Relaxed structures: Mg2SiTe4

In Mg2SiTe4, every Mg atom was replaced by Ca or Cd. Each began in the structure of Mg2SiTe4, and the atoms and the lattice relaxed within its symmetry.

Mg2SiTe4 (I-42m), relaxed in GAM (VASP):
{"group": "I-42m", "cell": {"a": 6.717, "c": 11.347}, "sites": [["Mg", "4d", 0, 0.5, 0.25], ["Si", "2a", 0, 0, 0], ["Te", "8i", 0.2302, 0.2302, 0.8888]]}

Mg2SiTe4 (I-42m), relaxed in r2SCAN+D4 (our DFT code):
{"group": "I-42m", "cell": {"a": 6.594, "c": 10.977}, "sites": [["Mg", "4d", 0, 0.5, 0.25], ["Si", "2a", 0, 0, 0], ["Te", "8i", 0.2367, 0.2367, 0.8897]]}

Ca2SiTe4 (I-42m), relaxed in GAM (VASP):
{"group": "I-42m", "cell": {"a": 7.594, "c": 10.824}, "sites": [["Ca", "4d", 0, 0.5, 0.25], ["Si", "2a", 0, 0, 0], ["Te", "8i", 0.2062, 0.2062, 0.8891]]}

Cd2SiTe4 (I-42m), relaxed in GAM (VASP):
{"group": "I-42m", "cell": {"a": 6.745, "c": 11.661}, "sites": [["Cd", "4d", 0, 0.5, 0.25], ["Si", "2a", 0, 0, 0], ["Te", "8i", 0.2323, 0.2323, 0.8959]]}

Cd2SiTe4 (I-42m), relaxed in r2SCAN+D4 (our DFT code):
{"group": "I-42m", "cell": {"a": 6.521, "c": 11.271}, "sites": [["Cd", "4d", 0, 0.5, 0.25], ["Si", "2a", 0, 0, 0], ["Te", "8i", 0.2417, 0.2417, 0.8955]]}

Cd2SiTe4 (I-42m), relaxed in LDA (CP2K):
{"group": "I-42m", "cell": {"a": 6.372, "c": 11.203}, "sites": [["Cd", "4d", 0, 0.5, 0.25], ["Si", "2a", 0, 0, 0], ["Te", "8i", 0.2489, 0.2489, 0.8979]]}

Cd2SiTe4 (I-42m), held on the lattice of Mg2SiTe4, relaxed in r2SCAN (our DFT code):
{"group": "I-42m", "cell": {"a": 6.636, "c": 11.042}, "sites": [["Cd", "4d", 0, 0.5, 0.25], ["Si", "2a", 0, 0, 0], ["Te", "8i", 0.2386, 0.2386, 0.8949]]}

Cd2SiTe4 (I-42m), held on the lattice of Mg2SiTe4, relaxed in PBEsol (our DFT code):
{"group": "I-42m", "cell": {"a": 6.597, "c": 10.786}, "sites": [["Cd", "4d", 0, 0.5, 0.25], ["Si", "2a", 0, 0, 0], ["Te", "8i", 0.2427, 0.2427, 0.8972]]}

Cd2SiTe4 (I-42m), held on the lattice of Mg2SiTe4, relaxed in GAM (VASP):
{"group": "I-42m", "cell": {"a": 6.717, "c": 11.347}, "sites": [["Cd", "4d", 0, 0.5, 0.25], ["Si", "2a", 0, 0, 0], ["Te", "8i", 0.2349, 0.2349, 0.8974]]}

Cd2SiTe4 (I-42m), held on the lattice of Mg2SiTe4, relaxed in LDA (CP2K):
{"group": "I-42m", "cell": {"a": 6.466, "c": 10.896}, "sites": [["Cd", "4d", 0, 0.5, 0.25], ["Si", "2a", 0, 0, 0], ["Te", "8i", 0.247, 0.247, 0.8984]]}
